Relaxed structures: NbN

In NbN, every N atom was replaced by C or P. Each began in the structure of NbN, and the atoms and the lattice relaxed within its symmetry.

NbN (P-6m2), relaxed in PBE (VASP):
{"group": "P-6m2", "cell": {"a": 2.96, "c": 2.881}, "sites": [["N", "1a", 0, 0, 0], ["Nb", "1d", "1/3", "2/3", 0.5]]}

NbN (P-6m2), relaxed in SCAN (VASP):
{"group": "P-6m2", "cell": {"a": 2.967, "c": 2.895}, "sites": [["N", "1a", 0, 0, 0], ["Nb", "1d", "1/3", "2/3", 0.5]]}

NbC (P-6m2), relaxed in PBE (VASP):
{"group": "P-6m2", "cell": {"a": 3.055, "c": 2.876}, "sites": [["C", "1a", 0, 0, 0], ["Nb", "1d", "1/3", "2/3", 0.5]]}

NbC (P-6m2), relaxed in SCAN (VASP):
{"group": "P-6m2", "cell": {"a": 3.069, "c": 2.88}, "sites": [["C", "1a", 0, 0, 0], ["Nb", "1d", "1/3", "2/3", 0.5]]}

NbP (P-6m2), relaxed in PBE (VASP):
{"group": "P-6m2", "cell": {"a": 3.328, "c": 3.338}, "sites": [["Nb", "1d", "1/3", "2/3", 0.5], ["P", "1a", 0, 0, 0]]}

NbP (P-6m2), relaxed in SCAN (VASP):
{"group": "P-6m2", "cell": {"a": 3.335, "c": 3.336}, "sites": [["Nb", "1d", "1/3", "2/3", 0.5], ["P", "1a", 0, 0, 0]]}

NbP (P-6m2), relaxed in AM05 (SIESTA):
{"group": "P-6m2", "cell": {"a": 3.285, "c": 3.328}, "sites": [["Nb", "1d", "1/3", "2/3", 0.5], ["P", "1a", 0, 0, 0]]}

NbC (P-6m2), held on the lattice of NbN, relaxed in PBE (VASP):
{"group": "P-6m2", "cell": {"a": 2.96, "c": 2.881}, "sites": [["C", "1a", 0, 0, 0], ["Nb", "1d", "1/3", "2/3", 0.5]]}

NbC (P-6m2), held on the lattice of NbN, relaxed in SCAN (VASP):
{"group": "P-6m2", "cell": {"a": 2.967, "c": 2.895}, "sites": [["C", "1a", 0, 0, 0], ["Nb", "1d", "1/3", "2/3", 0.5]]}
